Computed properties of Fe2Pd4SeS3 (Cm)

This crystal was derived from FePd2Se2 (Ibam) by replacing 75% of the Se by S in an ordered pattern.

How was it computed?
The geometry is from PBEsol (our DFT code, 420 eV cutoff) under symmetry constraints. Single-point runs followed with the hybrid HSE06 (our DFT code). Values from the machine-learned potential PET-OMat-S follow a separate relaxation.

Computing times, on virtual CPUs of a shared AMD EPYC server
Method | k-points | One run
PBEsol (our DFT code) | 9×9×9 | 3.5 min on 1 CPU
r2SCAN (VASP) | 9×9×9 | not given
HSE06 (our DFT code) | 9×9×9 | 2.6 min on 16 CPUs
HSE12s (our DFT code) | 5×5×5 | 88 s on 4 CPUs
PET-OMat-S | n/a | under 1 s on 1 CPU
One run is the wall time to compute the 10-atom cell from scratch, at fixed geometry with those k-points, plus any analysis of its bands, orbitals and charges, which differs between methods.

The properties listed below are for a state with no moment on Fe. The formation energy's elemental references include the S8 molecule. HSE06 tends to make a metal's bands too wide and its moments too large, so a GGA is often nearer to measurement. The density of states is a broadened average over interpolated bands, and can be 20% or more from the value at the Fermi level itself.

What does the calculation predict?
Property | Method and value
Formation energy (eV/atom) | PBEsol gives −0.407, PET-OMat-S gives −0.296
Volume per atom (Å³) | PBEsol gives 14.16, PET-OMat-S gives 14.96
Bulk modulus (GPa) | PET-OMat-S gives 115
Density of states within 0.4 eV of E_F (states/eV per atom) | PBEsol gives 0.54, HSE06 gives 0.25

It has no band gap in PBEsol, and the states at the Fermi level are mainly Fe d and Pd d. It has none in HSE06 either.

What is known of its stability?
At 0 K, PET-OMat-S finds no imaginary vibration in a supercell of 80 atoms. Its PBEsol energy of mixing from FePd2Se2 and FePd2S2 in the Ibam structure is +3 meV/atom.

Where are the atoms?
data_Fe2Pd4SeS3
_symmetry_space_group_name_H-M 'Cm'
_symmetry_Int_Tables_number 8
_cell_length_a 11.522
_cell_length_b 4.952
_cell_length_c 5.688
_cell_angle_alpha 90
_cell_angle_beta 119.29
_cell_angle_gamma 90
loop_
_atom_site_label
_atom_site_fract_x
_atom_site_fract_y
_atom_site_fract_z
Fe1 0.494 0.2544 0.9895
Se1 0.6445 0 0.3482
S1 0.362 0 0.6597
S2 0.8575 0 0.0545
S3 0.1369 0 0.9394
Pd1 0.8892 0 0.4907
Pd2 0.1235 0 0.513
Pd3 0.6164 0 0.7462
Pd4 0.3818 0 0.2694